Relaxed structures: BaSrTi2S6

In BaSrTi2S6, every Ti atom was replaced by Zr, Sn or Hf. Each began in the structure of BaSrTi2S6, and the atoms and the lattice relaxed within its symmetry.

BaSrTi2S6 (P-6m2), unstable to distortion according to a learned potential, relaxed in PBEsol (VASP):
{"group": "P-6m2", "cell": {"a": 6.581, "c": 5.708}, "sites": [["Ba", "1c", "1/3", "2/3", 0], ["S", "3j", 0.3258, 0.1629, 0], ["S", "3k", 0.0063, 0.5031, 0.5], ["Sr", "1b", 0, 0, 0.5], ["Ti", "2i", "2/3", "1/3", 0.2497]]}

BaSrZr2S6 (P-6m2), unstable to distortion according to a learned potential, relaxed in PBEsol (VASP):
{"group": "P-6m2", "cell": {"a": 6.714, "c": 6.137}, "sites": [["Ba", "1c", "1/3", "2/3", 0], ["S", "3j", 0.3188, 0.1594, 0], ["S", "3k", 0.0142, 0.5071, 0.5], ["Sr", "1b", 0, 0, 0.5], ["Zr", "2i", "2/3", "1/3", 0.2499]]}

BaSrHf2S6 (P-6m2), unstable to distortion according to a learned potential, relaxed in PBEsol (VASP):
{"group": "P-6m2", "cell": {"a": 6.712, "c": 6.072}, "sites": [["Ba", "1c", "1/3", "2/3", 0], ["Hf", "2i", "2/3", "1/3", 0.2499], ["S", "3j", 0.3215, 0.1607, 0], ["S", "3k", 0.0114, 0.5057, 0.5], ["Sr", "1b", 0, 0, 0.5]]}

BaSrZr2S6 (P-6m2), held on the lattice of BaSrTi2S6, relaxed in PBEsol (VASP):
{"group": "P-6m2", "cell": {"a": 6.581, "c": 5.708}, "sites": [["Ba", "1c", "1/3", "2/3", 0], ["S", "3j", 0.3054, 0.1527, 0], ["S", "3k", 0.0267, 0.5134, 0.5], ["Sr", "1b", 0, 0, 0.5], ["Zr", "2i", "2/3", "1/3", 0.2499]]}
